Relaxed structures: Li2MnO2

In Li2MnO2, every Mn atom was replaced by Cr or Fe. Each began in the structure of Li2MnO2, and the atoms and the lattice relaxed within its symmetry.

Li2MnO2 (P-3m1), spin-polarized, relaxed in PBEsol (VASP):
{"group": "P-3m1", "cell": {"a": 3.169, "c": 5.234}, "sites": [["Li", "2d", "1/3", "2/3", 0.6333], ["Mn", "1a", 0, 0, 0], ["O", "2d", "1/3", "2/3", 0.2451]]}

Li2FeO2 (P-3m1), held on the lattice of Li2MnO2, spin-polarized, relaxed in PBEsol (VASP):
{"group": "P-3m1", "cell": {"a": 3.169, "c": 5.234}, "sites": [["Fe", "1a", 0, 0, 0], ["Li", "2d", "1/3", "2/3", 0.643], ["O", "2d", "1/3", "2/3", 0.2384]]}
